Computed properties of LaIrGe (P4/nmm)

This crystal was built from LaRuGe (P4/nmm) by replacing Ru by Ir.

Structure relaxed by r2SCAN in a DFT program. Relaxed separately: PBEsol.

Computing times, on virtual CPUs of a shared AMD EPYC server
Method | k-points | One run
r2SCAN | 9×9×5 | 36 s on 1 CPU
PBEsol | 9×9×5 | 20 s on 1 CPU
r2SCAN+rVV10 | 9×9×5 | 24 s on 1 CPU
HSE06 | 7×7×4 | 43 s on 4 CPUs
One run is the wall time to compute the 6-atom cell from scratch, at fixed geometry with those k-points, plus any analysis of its bands, orbitals and charges, which differs between methods.

The plasma energy is the unscreened one, from the bands' slopes on the Fermi surface, which was sampled on a fine grid of its own, and not on the k-mesh. It is not the plasmon's energy, which is shifted by transitions between bands. Among metals that have been measured, Drude fits to optical data mostly come within 10% of such values for simple and noble metals. They are up to about 40% lower for transition metals and their compounds, and lower still for strongly correlated ones. The mean over directions is a root mean square. Spin-orbit coupling can matter with Ir: in tests on metals with 5d elements, it lowered the plasma energy by 5% typically and 17% at most. The product ρλ of resistivity and mean free path follows from the Fermi surface alone, which was sampled on a fine grid of its own, and not on the k-mesh. It assumes one mean free path λ for all electrons, and gives neither ρ nor λ by itself. The smaller it is, the less resistivity a thin film's or wire's surfaces add. As a guide to real films it is rough: among metals that have been measured, fits to resistivity against thickness match it for some, and are larger for most, at times tenfold. The mean over directions is a harmonic one. Spin-orbit coupling can matter with Ir: in tests on W and Pt, it raised ρλ by 10 to 25%.

The crystal is tetragonal (P4/nmm). Its primitive cell in POSCAR format:
LaIrGe
1.0
4.2012 0 0
0 4.2012 0
0 0 7.5582
Ge Ir La
2 2 2
Direct
0.5 0 0.8096
0 0.5 0.1904
0 0 0
0.5 0.5 0
0.5 0 0.3105
0 0.5 0.6895

Method | Formation energy (eV/atom) | Volume per atom (Å³) | Drude plasma energy (mean over directions), in eV | Resistivity times mean free path, ρλ (mean over directions), in 10⁻¹⁶ Ω m²
r2SCAN | −0.873 | 22.23 | n/a | n/a
PBEsol | −0.814 | 21.28 | 2.14 | 32.8

It has no band gap in r2SCAN.

At 0 K, r2SCAN finds no imaginary vibration in a supercell of 108 atoms.